Crystal record: Mg2Cd5HgTe8 (Cm)

The starting structure is that of CdTe (F-43m), with 1/8 of the Cd replaced by Hg and 1/4 of the Cd replaced by Mg in one ordered arrangement.

How was it computed?
r2SCAN: meta-GGA DFT (our DFT code), gave the structure
PBEsol: plane-wave DFT (our DFT code), relaxed for itself
SevenNet-0+D3(BJ): machine-learned potential, relaxed for itself

Computing times, on virtual CPUs of a shared AMD EPYC server
Method | k-points | One run
r2SCAN (our DFT code) | 3×3×4 | 2.3 min on 2 CPUs
r2SCAN (GPAW) | 3×3×4 | not given
PBEsol (our DFT code) | 3×3×4 | 93 s on 2 CPUs
MGGAC (VASP) | 3×3×4 | not given
HSE06 (our DFT code) | 2×2×2 | 82 s on 2 CPUs
DD-r2SCANH (VASP) | 2×2×2 | not given
HSE06 (VASP) | 2×2×2 | not given
SevenNet-0+D3(BJ) | n/a | under 1 s on 1 CPU
One run is the wall time to compute the 16-atom cell from scratch, at fixed geometry with those k-points, plus any analysis of its bands, orbitals and charges, which differs between methods. One run of DD-r2SCANH (VASP) leaves out the run for its permittivity. Semilocal runs correct the energies, forces and stresses of HSE06 (our DFT code) and HSE06 (VASP) for a coarse k-mesh, and a single run's time leaves them out.

What does the calculation predict?
Formation energy (eV/atom): r2SCAN gives −0.640, PBEsol gives −0.459, SevenNet-0+D3(BJ) gives −0.443
Bulk modulus (GPa): PBEsol gives 40, SevenNet-0+D3(BJ) gives 39
Shear modulus (GPa): PBEsol gives 13, SevenNet-0+D3(BJ) gives 8

What is known of its stability?
At 0 K, PBEsol finds no imaginary vibration at the zone centre.

Where are the atoms?
Monoclinic, Cm (No. 8), with a = 16.018 Å, b = 9.240 Å, c = 8.005 Å, β = 109.5°
Mg 2a (0.9996, 0, 0.002), 2a (0.2497, 0, 0.499)
Cd 4b (0.0000, 0.249, 0.500), 4b (1/4, 0.250, 0.000), 2a (0.7507, 0, 0.500)
Te 4b (0.3121, 0.247, 0.376), 2a (0.3109, 0, 0.870), 2a (0.8144, 0, 0.877), 2a (0.5628, 0, 0.376), 2a (0.0641, 0, 0.372), 4b (0.0620, 0.246, 0.876)
Hg 2a (0.4997, 0, 0.999)

Mg has 4 Te at 2.80 Å; Cd has 4 Te at 2.84 Å; Hg has 4 Te at 2.85 Å.